Relaxed structures: NbS2

Superlattices of NbS2 and NbSe2 were built with (0001) interfaces. Each has n planes of S and then n of Se, and n was varied. Each stands free: its atoms and lattice relaxed, so the two kinds of layer share one in-plane lattice. The two pure crystals are given unstrained, in the same structure.

NbSeS (P3m1), 2 + 2 superlattice, relaxed in r2SCAN+D3(BJ) (VASP):
{"group": "P3m1", "cell": {"a": 3.416, "c": 12.295}, "sites": [["Nb", "1a", 0, 0, 0.0001], ["Nb", "1c", "2/3", "1/3", 0.4997], ["S", "1a", 0, 0, 0.3772], ["S", "1b", "1/3", "2/3", 0.6224], ["Se", "1b", "1/3", "2/3", 0.1364], ["Se", "1c", "2/3", "1/3", 0.864]]}

NbSeS (P3m1), 2 + 2 superlattice, relaxed in rev-vdW-DF2 (Quantum ESPRESSO):
{"group": "P3m1", "cell": {"a": 3.401, "c": 12.341}, "sites": [["Nb", "1a", 0, 0, 0.0002], ["Nb", "1c", "2/3", "1/3", 0.4997], ["S", "1a", 0, 0, 0.3755], ["S", "1b", "1/3", "2/3", 0.6241], ["Se", "1b", "1/3", "2/3", 0.1382], ["Se", "1c", "2/3", "1/3", 0.8623]]}

NbSeS (P3m1), 4 + 4 superlattice, relaxed in r2SCAN+D3(BJ) (VASP):
{"group": "P3m1", "cell": {"a": 3.416, "c": 24.617}, "sites": [["Nb", "1a", 0, 0, 0.0045], ["Nb", "1a", 0, 0, 0.4956], ["Nb", "1c", "2/3", "1/3", 0.2452], ["Nb", "1c", "2/3", "1/3", 0.7547], ["S", "1a", 0, 0, 0.1841], ["S", "1b", "1/3", "2/3", 0.0657], ["S", "1b", "1/3", "2/3", 0.3064], ["S", "1c", "2/3", "1/3", 0.9433], ["Se", "1a", 0, 0, 0.6867], ["Se", "1b", "1/3", "2/3", 0.5636], ["Se", "1b", "1/3", "2/3", 0.8228], ["Se", "1c", "2/3", "1/3", 0.4275]]}

NbSeS (P3m1), 4 + 4 superlattice, relaxed in rev-vdW-DF2 (Quantum ESPRESSO):
{"group": "P3m1", "cell": {"a": 3.401, "c": 24.719}, "sites": [["Nb", "1a", 0, 0, 0.0047], ["Nb", "1a", 0, 0, 0.4954], ["Nb", "1c", "2/3", "1/3", 0.245], ["Nb", "1c", "2/3", "1/3", 0.7549], ["S", "1a", 0, 0, 0.183], ["S", "1b", "1/3", "2/3", 0.0667], ["S", "1b", "1/3", "2/3", 0.3069], ["S", "1c", "2/3", "1/3", 0.9428], ["Se", "1a", 0, 0, 0.6861], ["Se", "1b", "1/3", "2/3", 0.5642], ["Se", "1b", "1/3", "2/3", 0.8239], ["Se", "1c", "2/3", "1/3", 0.4264]]}

NbSe2 (P63mc), relaxed in r2SCAN+D3(BJ) (VASP):
{"group": "P6_3mc", "cell": {"a": 3.476, "c": 12.647}, "sites": [["Nb", "2b", "1/3", "2/3", 0.4999], ["Se", "2a", 0, 0, 0.1305], ["Se", "2b", "1/3", "2/3", 0.8696]]}

NbSe2 (P63mc), relaxed in rev-vdW-DF2 (Quantum ESPRESSO):
{"group": "P6_3mc", "cell": {"a": 3.455, "c": 12.734}, "sites": [["Nb", "2b", "1/3", "2/3", 0.4999], ["Se", "2a", 0, 0, 0.1321], ["Se", "2b", "1/3", "2/3", 0.868]]}
